W2TiRuO8 (Cm)

This crystal was derived from W2TiVO8 (Cm; itself made from TiO2 by substitution) by replacing V by Ru.

We optimised the atoms and lattice with plane-wave r2SCAN in our DFT code, keeping the symmetry. For comparison we relaxed it with the machine-learned potential MACE-MPA-0.

Computing times, on virtual CPUs of a shared Intel Xeon (Granite Rapids) server
Method | k-points | One run
r2SCAN (our DFT code) | 9×9×5 | 4.7 min on 2 CPUs
r2SCAN (VASP) | 9×9×5 | not given
revTPSS (VASP) | 9×9×5 | not given
MACE-MPA-0 | n/a | under 1 s on 1 CPU
One run is the wall time to compute the 12-atom cell from scratch, at fixed geometry with those k-points, plus any analysis of its bands, orbitals and charges, which differs between methods.

The density of states is a broadened average over interpolated bands, and can be 20% or more from the value at the Fermi level itself.

data_W2TiRuO8
_symmetry_space_group_name_H-M 'Cm'
_symmetry_Int_Tables_number 8
_cell_length_a 9.852
_cell_length_b 3.96
_cell_length_c 7.765
_cell_angle_alpha 90
_cell_angle_beta 115.56
_cell_angle_gamma 90
loop_
_atom_site_label
_atom_site_fract_x
_atom_site_fract_y
_atom_site_fract_z
O1 0.0267 0 0.7666
O2 0.7899 0 0.8736
O3 0.5081 0 0.0089
O4 0.1986 0 0.6004
O5 0.9981 0 0.259
O6 0.768 0 0.3834
O7 0.4628 0 0.4922
O8 0.2393 0 0.0992
Ti1 0.2838 0 0.8897
Ru1 0.2269 0 0.3544
W1 0.016 0 0.0177
W2 0.9819 0 0.5048

At 0 K, MACE-MPA-0 finds it unstable, with imaginary vibration at the zone centre (down to 118i cm⁻¹).

Property | Method and value
Formation energy (eV/atom) | r2SCAN gives −2.118
Volume per atom (Å³) | r2SCAN gives 11.39, MACE-MPA-0 gives 12.55
Density of states within 0.4 eV of E_F (states/eV per atom) | r2SCAN gives 0.27

It has no band gap in r2SCAN.